InMnGaBr6 (P312)

This crystal was built from InMnGaF6 (P312) by replacing F by Br.

PBEsol: plane-wave DFT (VASP), gave the structure
HSE06: hybrid DFT (VASP), at the PBEsol geometry
TASK: meta-GGA DFT (VASP), at the PBEsol geometry

Computing times, on virtual CPUs of a shared Intel Xeon server
Method | k-points | One run
PBEsol (VASP) | 4×4×4 | not given
TASK (VASP) | 4×4×4 | not given
MS2 (GPAW) | 4×4×4 | 10 min on 8 CPUs
B3LYP (VASP) | 2×2×2 | not given
HSE06 (VASP) | 2×2×2 | not given
PBEsol+DMFT (w2dynamics) | 6×6×6 | not given
One run is the wall time to compute the 9-atom cell from scratch, at fixed geometry with those k-points, plus any analysis of its bands, orbitals and charges, which differs between methods. DMFT's k-points and times are for primitive cells, which can have fewer atoms, and one run covers its bands and all the iterations of its loop.

The formation energy's elemental references include the Br2 molecule and antiferromagnetic fcc Mn. TASK is a meta-GGA for band gaps, whose exchange depends strongly on the kinetic energy density, with LDA correlation. The spins were started parallel, and another order may lie lower.

Method | Band gap (eV) | Formation energy (eV/atom) | Spin moment per atom (μB) | Volume per atom (Å³)
PBEsol | 0.63 | −0.840 | 0.56 | 30.57
HSE06 | 1.80 | n/a | 0.56 | n/a
TASK | 1.90 | n/a | 0.56 | n/a

In PBEsol the valence edge is mainly Br p and Mn d; the conduction edge is mainly Ga s, Mn d and Br p. Dynamical mean-field theory (PBEsol+DMFT in w2dynamics; U = 6.8 eV and J = 0.76 eV on Mn d; a static U of 3 eV on Br p) describes the paramagnet at 600 K. Such results depend on U and J, and a gap is typically 0.6 eV off. The paramagnet is an insulator, whose states are 3% Mn d just below the gap and 2% just above. It has a gap of about 1.5 eV and unscreened d moments of up to 4.8 μB.

At 0 K, LDA in the program GPAW finds no imaginary vibration at the zone centre.

data_InMnGaBr6
_symmetry_space_group_name_H-M 'P312'
_symmetry_Int_Tables_number 149
_cell_length_a 6.699
_cell_length_b 6.699
_cell_length_c 7.079
_cell_angle_alpha 90
_cell_angle_beta 90
_cell_angle_gamma 120
loop_
_atom_site_label
_atom_site_fract_x
_atom_site_fract_y
_atom_site_fract_z
Br1 0.3436 0.305 0.209
Mn1 0 0 0
Ga1 0.6667 0.3333 0
In1 0.3333 0.6667 0.5